Crystal record: Ba2BO3Cl (P-3m1)

Ba2BO3Cl was derived from Ba2BO3Br (P-3m1) by replacing Br by Cl.

The geometry is from HSE06 (our DFT code, 420 eV cutoff) under symmetry constraints. Values from r2SCAN (our DFT code), the hybrid HISS+SOC (our DFT code) and the machine-learned potential MACE-MPA-0 follow a separate relaxation.

Computing times, on virtual CPUs of a shared AMD EPYC server
Method | k-points | One run
HSE06 (our DFT code) | 5×5×2 | 82 s on 2 CPUs
r2SCAN (our DFT code) | 5×5×2 | 45 s on 1 CPU
TM (VASP) | 5×5×2 | not given
LAK (VASP) | 5×5×2 | not given
HISS+SOC (our DFT code) | 4×4×2 | 2.5 min on 8 CPUs
MACE-MPA-0 | n/a | under 1 s on 1 CPU
One run is the wall time to compute the 14-atom cell from scratch, at fixed geometry with those k-points, plus any analysis of its bands, orbitals and charges, which differs between methods. Semilocal runs correct the energies, forces and stresses of HISS+SOC (our DFT code) for a coarse k-mesh, and a single run's time leaves them out.

HISS is a doubly range-separated hybrid on PBE, with exact exchange only at middle range.

The crystal is trigonal (P-3m1). Its primitive cell in POSCAR format:
Ba2BO3Cl
1.0
5.4887 0 0
-2.7444 4.7534 0
0 0 10.7606
B O Cl Ba
2 6 2 4
Direct
0 0 0.1377
0 0 0.8623
0.1453 0.8547 0.8625
0.8547 0.1453 0.1375
0.1453 0.2907 0.8625
0.8547 0.7093 0.1375
0.7093 0.8547 0.8625
0.2907 0.1453 0.1375
0.3333 0.6667 0.3865
0.6667 0.3333 0.6135
0.3333 0.6667 0.0774
0.6667 0.3333 0.9226
0.3333 0.6667 0.6918
0.6667 0.3333 0.3082

B has 3 O at 1.38 Å.

At 0 K, HSE06 finds no imaginary vibration at the zone centre.

Band gap (eV): HSE06 gives 4.88, r2SCAN gives 3.88, HISS+SOC gives 5.58
Formation energy (eV/atom): HSE06 gives −2.900, r2SCAN gives −3.047, MACE-MPA-0 gives −2.914
Volume per atom (Å³): HSE06 gives 20.05, r2SCAN gives 20.04, HISS+SOC gives 19.81, MACE-MPA-0 gives 20.76
Bulk modulus (GPa): HISS+SOC gives 54, MACE-MPA-0 gives 43
Harmonic-mean electron mass (m_e): r2SCAN gives 0.587
Harmonic-mean hole mass (m_e): r2SCAN gives 1.74

In HSE06 the gap is direct.